Pd4Ag5 (I4/mmm)

The starting structure is a calculated one from the Alexandria database (agm003292062).

Structure relaxed by r2SCAN in our DFT code. Also run on that structure: the hybrid HSE06 (our DFT code). Relaxed separately: PBEsol (our DFT code) and the machine-learned potential PET-OMAD-S.

Computing times, on virtual CPUs of a shared AMD EPYC server
Method | k-points | One run
r2SCAN (our DFT code) | 8×8×8 | 74 s on 1 CPU
r2SCAN (VASP) | 8×8×8 | not given
PBEsol (our DFT code) | 8×8×8 | 46 s on 1 CPU
r2SCAN+D3(BJ) (our DFT code) | 8×8×8 | 34 s on 1 CPU
HSE06 (our DFT code) | 8×8×8 | 41 s on 16 CPUs
HSE12s (our DFT code) | 8×8×8 | 47 s on 16 CPUs
PET-OMAD-S | n/a | under 1 s on 1 CPU
PBEsol+DMFT (w2dynamics) | 10×10×10 | not given
One run is the wall time to compute the 9-atom cell from scratch, at fixed geometry with those k-points, plus any analysis of its bands, orbitals and charges, which differs between methods. DMFT's k-points and times are for primitive cells, which can have fewer atoms, and one run covers its bands and all the iterations of its loop.

HSE06 tends to make a metal's bands too wide and its moments too large, so a GGA is often nearer to measurement. The density of states is a broadened average over interpolated bands, and can be 20% or more from the value at the Fermi level itself.

data_Pd4Ag5
_symmetry_space_group_name_H-M 'I4/mmm'
_symmetry_Int_Tables_number 139
_cell_length_a 8.507
_cell_length_b 8.507
_cell_length_c 4.011
_cell_angle_alpha 90
_cell_angle_beta 90
_cell_angle_gamma 90
loop_
_atom_site_label
_atom_site_fract_x
_atom_site_fract_y
_atom_site_fract_z
Pd1 0.333 0.333 0
Ag1 0 0 0
Ag2 0 0.3304 0

Property | r2SCAN | HSE06 | PBEsol | PET-OMAD-S
Formation energy (eV/atom) | −0.073 | n/a | −0.041 | −0.025
Volume per atom (Å³) | 16.13 | n/a | 15.63 | 15.64
Bulk modulus (GPa) | n/a | n/a | 153 | 145
Density of states at E_F (states/eV per atom) | 0.33 | 0.22 | 0.43 | n/a
Shear modulus (GPa) | n/a | n/a | 50 | 46
Debye temperature from elasticity (K) | n/a | n/a | 281 | 268
Highest phonon at Γ (cm⁻¹) | n/a | n/a | 181 | 178

It has no band gap in r2SCAN. It has none in HSE06 or HSE12s either. Dynamical mean-field theory (PBEsol+DMFT in w2dynamics; U = 5.1 eV and J = 0.7 eV on Pd d) describes the paramagnet at 600 K. Such results depend on U and J. The paramagnet is a Fermi liquid. It has a mass enhancement of 1.0 and no large unscreened d moment.

At 0 K, PBEsol finds no imaginary vibration at the zone centre.